Crystal record: NaLaHf2Te6 (Amm2)

NaLaHf2Te6 was built from NaLaHf2S6 (Amm2; itself made from BaTiO3 by substitution) by replacing S by Te.

VASP relaxed the cell in PBE, with PBE PAW potentials (Na_pv, Te, La, Hf_pv), a 520 eV cutoff, Gaussian smearing of 0.1 eV. That geometry also served for r2SCAN (VASP). A copy was also relaxed with the machine-learned potential MACE-MPA-0.

Computing times, on virtual CPUs of a shared server
Method | k-points | One run
PBE (VASP) | 3×6×6 | 4.5 min on 2 CPUs
r2SCAN (VASP) | 3×6×6 | 6.6 min on 4 CPUs
MACE-MPA-0 | n/a | under 1 s on 1 CPU
One run is the wall time to compute the 10-atom cell from scratch, at fixed geometry with those k-points, plus any analysis of its bands, orbitals and charges, which differs between methods.

A machine-learned potential finds that this structure, once disturbed, distorts and gains at least 200 meV per atom. The density of states is a broadened average over interpolated bands, and can be 20% or more from the value at the Fermi level itself.

The crystal is orthorhombic, Amm2 (No. 38), with a = 11.182 Å, b = 7.805 Å, c = 8.302 Å. Its sites are Na 2a (0, 0, 0.125); Te 8f (0.2728, 0.245, 0.211), 2a (0, 0, 0.506), 2b (1/2, 0, 0.479); La 2b (1/2, 0, 0.090); Hf 4c (0.2467, 0, 0.458).

At 0 K, MACE-MPA-0 finds it unstable, with imaginary vibration at the zone centre (down to 68i cm⁻¹).

Method | Formation energy (eV/atom) | Volume per atom (Å³) | Density of states at E_F (states/eV per atom)
PBE | −0.777 | 36.23 | 0.14
MACE-MPA-0 | −0.820 | 35.99 | n/a
r2SCAN | n/a | n/a | 0.08

It has no band gap in PBE, and the states at the Fermi level are mainly Hf d and Te p.